Relaxed structures: PtNi3

Films of PtNi3 with (100) faces were cut to different thicknesses. Each has the bulk's composition, and bare surfaces. The in-plane lattice was held at the bulk's, and all atoms relaxed.

The (100) surface of PtNi3 (I4/mmm), 3.6 Å film, spin-polarized, relaxed in r2SCAN:
16
Lattice="14.4455 0 0 0 3.6263 0 0 0 14.8013" pbc="T T F"
Ni 0 0 6.433
Pt 1.857 1.813 6.363
Pt 12.589 1.813 6.363
Ni 3.689 0 6.607
Ni 10.757 0 6.607
Ni 5.46 1.813 6.731
Ni 8.985 1.813 6.731
Ni 7.223 0 6.774
Ni 0 1.813 8.027
Ni 1.763 0 8.07
Ni 12.683 0 8.07
Ni 3.534 1.813 8.195
Ni 10.911 1.813 8.195
Pt 5.366 0 8.438
Pt 9.079 0 8.438
Ni 7.223 1.813 8.369

The (100) surface of PtNi3 (I4/mmm), 3.6 Å film, spin-polarized, relaxed in PBEsol:
16
Lattice="14.3852 0 0 0 3.6027 0 0 0 14.8013" pbc="T T F"
Ni 0 0 6.524
Pt 1.823 1.801 6.451
Pt 12.562 1.801 6.451
Ni 3.622 0 6.597
Ni 10.763 0 6.597
Ni 5.421 1.801 6.646
Ni 8.964 1.801 6.646
Ni 7.193 0 6.662
Ni 0 1.801 8.14
Ni 1.772 0 8.155
Ni 12.613 0 8.155
Ni 3.571 1.801 8.205
Ni 10.815 1.801 8.205
Ni 7.193 1.801 8.277
Pt 5.369 0 8.35
Pt 9.016 0 8.35

The (100) surface of PtNi3 (I4/mmm), 5.4 Å film, spin-polarized, relaxed in r2SCAN:
24
Lattice="14.4455 0 0 0 3.6263 0 0 0 16.6027" pbc="T T F"
Pt 1.806 1.813 6.509
Pt 12.64 1.813 6.509
Ni 0 0 6.629
Ni 3.616 0 6.584
Ni 7.223 0 6.554
Ni 10.829 0 6.584
Ni 5.417 1.813 6.565
Ni 9.028 1.813 6.565
Ni 1.824 0 8.301
Pt 5.425 0 8.301
Pt 9.021 0 8.301
Ni 12.621 0 8.301
Ni 0 1.813 8.301
Ni 3.613 1.813 8.301
Ni 7.223 1.813 8.301
Ni 10.833 1.813 8.301
Ni 0 0 9.974
Ni 3.616 0 10.018
Ni 7.223 0 10.049
Ni 10.829 0 10.018
Ni 5.417 1.813 10.037
Ni 9.028 1.813 10.037
Pt 1.806 1.813 10.094
Pt 12.64 1.813 10.094

The (100) surface of PtNi3 (I4/mmm), 5.4 Å film, spin-polarized, relaxed in PBEsol:
24
Lattice="14.3852 0 0 0 3.6027 0 0 0 16.6027" pbc="T T F"
Pt 1.788 1.801 6.504
Pt 12.597 1.801 6.504
Ni 0 0 6.598
Ni 3.575 0 6.589
Ni 7.193 0 6.579
Ni 10.81 0 6.589
Ni 5.381 1.801 6.578
Ni 9.004 1.801 6.578
Ni 1.784 0 8.301
Pt 5.383 0 8.301
Pt 9.002 0 8.301
Ni 12.601 0 8.301
Ni 0 1.801 8.301
Ni 3.574 1.801 8.301
Ni 7.193 1.801 8.301
Ni 10.811 1.801 8.301
Ni 0 0 10.005
Ni 3.575 0 10.014
Ni 7.193 0 10.023
Ni 10.81 0 10.014
Ni 5.381 1.801 10.025
Ni 9.004 1.801 10.025
Pt 1.788 1.801 10.098
Pt 12.597 1.801 10.098

The (100) surface of PtNi3 (I4/mmm), 7.2 Å film, spin-polarized, relaxed in r2SCAN:
32
Lattice="14.4455 0 0 0 3.6263 0 0 0 18.404" pbc="T T F"
Ni 7.223 0 6.516
Pt 1.805 1.813 6.495
Ni 5.415 1.813 6.534
Ni 9.03 1.813 6.534
Pt 12.64 1.813 6.495
Ni 0 0 6.594
Ni 3.61 0 6.565
Ni 10.836 0 6.565
Ni 1.809 0 8.264
Pt 5.423 0 8.27
Pt 9.022 0 8.27
Ni 12.637 0 8.264
Ni 0 1.813 8.277
Ni 3.591 1.813 8.277
Ni 7.223 1.813 8.315
Ni 10.854 1.813 8.277
Ni 0 0 10.089
Ni 3.631 0 10.127
Ni 7.223 0 10.127
Ni 10.814 0 10.127
Pt 1.8 1.813 10.134
Ni 5.414 1.813 10.14
Ni 9.032 1.813 10.14
Pt 12.646 1.813 10.134
Ni 3.613 1.813 11.839
Ni 7.223 1.813 11.81
Ni 10.833 1.813 11.839
Ni 1.807 0 11.87
Pt 5.418 0 11.909
Pt 9.028 0 11.909
Ni 12.638 0 11.87
Ni 0 1.813 11.888

The (100) surface of PtNi3 (I4/mmm), 7.2 Å film, spin-polarized, relaxed in PBEsol:
32
Lattice="14.3852 0 0 0 3.6027 0 0 0 18.404" pbc="T T F"
Pt 1.794 1.801 6.502
Pt 12.591 1.801 6.502
Ni 0 0 6.607
Ni 3.582 0 6.591
Ni 7.193 0 6.577
Ni 10.803 0 6.591
Ni 5.393 1.801 6.57
Ni 8.992 1.801 6.57
Ni 1.795 0 8.294
Pt 5.39 0 8.295
Pt 8.995 0 8.295
Ni 12.59 0 8.294
Ni 0 1.801 8.291
Ni 3.589 1.801 8.289
Ni 7.193 1.801 8.292
Ni 10.796 1.801 8.289
Ni 0 0 10.112
Ni 3.604 0 10.115
Ni 7.193 0 10.113
Ni 10.781 0 10.115
Pt 1.802 1.801 10.109
Ni 5.398 1.801 10.11
Ni 8.987 1.801 10.11
Pt 12.583 1.801 10.109
Ni 1.799 0 11.834
Ni 12.586 0 11.834
Ni 0 1.801 11.827
Ni 3.611 1.801 11.814
Ni 7.193 1.801 11.797
Ni 10.774 1.801 11.814
Pt 5.399 0 11.902
Pt 8.987 0 11.902

The (100) surface of PtNi3 (I4/mmm), 9.0 Å film, spin-polarized, relaxed in r2SCAN:
40
Lattice="14.4455 0 0 0 3.6263 0 0 0 20.2054" pbc="T T F"
Pt 1.806 1.813 6.486
Ni 5.418 1.813 6.548
Ni 9.028 1.813 6.548
Pt 12.64 1.813 6.486
Ni 0 0 6.593
Ni 3.61 0 6.563
Ni 7.223 0 6.551
Ni 10.835 0 6.563
Ni 1.806 0 8.27
Pt 5.415 0 8.273
Pt 9.031 0 8.273
Ni 12.639 0 8.27
Ni 0 1.813 8.274
Ni 3.602 1.813 8.269
Ni 7.223 1.813 8.284
Ni 10.844 1.813 8.269
Ni 0 0 10.103
Ni 3.619 0 10.103
Ni 7.223 0 10.103
Ni 10.826 0 10.103
Pt 1.805 1.813 10.103
Ni 5.408 1.813 10.103
Ni 9.037 1.813 10.103
Pt 12.641 1.813 10.103
Ni 1.806 0 11.935
Pt 5.415 0 11.932
Pt 9.031 0 11.932
Ni 12.639 0 11.935
Ni 0 1.813 11.931
Ni 3.602 1.813 11.936
Ni 7.223 1.813 11.921
Ni 10.844 1.813 11.936
Ni 0 0 13.612
Ni 3.61 0 13.643
Ni 10.835 0 13.643
Ni 7.223 0 13.654
Pt 1.806 1.813 13.719
Ni 5.418 1.813 13.657
Ni 9.028 1.813 13.657
Pt 12.64 1.813 13.719

The (100) surface of PtNi3 (I4/mmm), 9.0 Å film, spin-polarized, relaxed in PBEsol:
40
Lattice="14.3852 0 0 0 3.6027 0 0 0 20.2054" pbc="T T F"
Pt 1.791 1.801 6.502
Pt 12.594 1.801 6.502
Ni 0 0 6.605
Ni 3.579 0 6.589
Ni 7.193 0 6.576
Ni 10.806 0 6.589
Ni 5.388 1.801 6.568
Ni 8.997 1.801 6.568
Ni 1.793 0 8.292
Pt 5.388 0 8.291
Pt 8.997 0 8.291
Ni 12.593 0 8.292
Ni 0 1.801 8.29
Ni 3.587 1.801 8.285
Ni 7.193 1.801 8.286
Ni 10.798 1.801 8.285
Ni 0 0 10.103
Ni 3.599 0 10.103
Ni 7.193 0 10.103
Ni 10.787 0 10.103
Pt 1.797 1.801 10.103
Ni 5.392 1.801 10.103
Ni 8.993 1.801 10.103
Pt 12.588 1.801 10.103
Ni 1.793 0 11.914
Pt 5.388 0 11.914
Pt 8.997 0 11.914
Ni 12.593 0 11.914
Ni 0 1.801 11.915
Ni 3.587 1.801 11.921
Ni 7.193 1.801 11.92
Ni 10.798 1.801 11.921
Ni 0 0 13.601
Ni 3.579 0 13.617
Ni 7.193 0 13.629
Ni 10.806 0 13.617
Ni 5.388 1.801 13.637
Ni 8.997 1.801 13.637
Pt 1.791 1.801 13.704
Pt 12.594 1.801 13.704
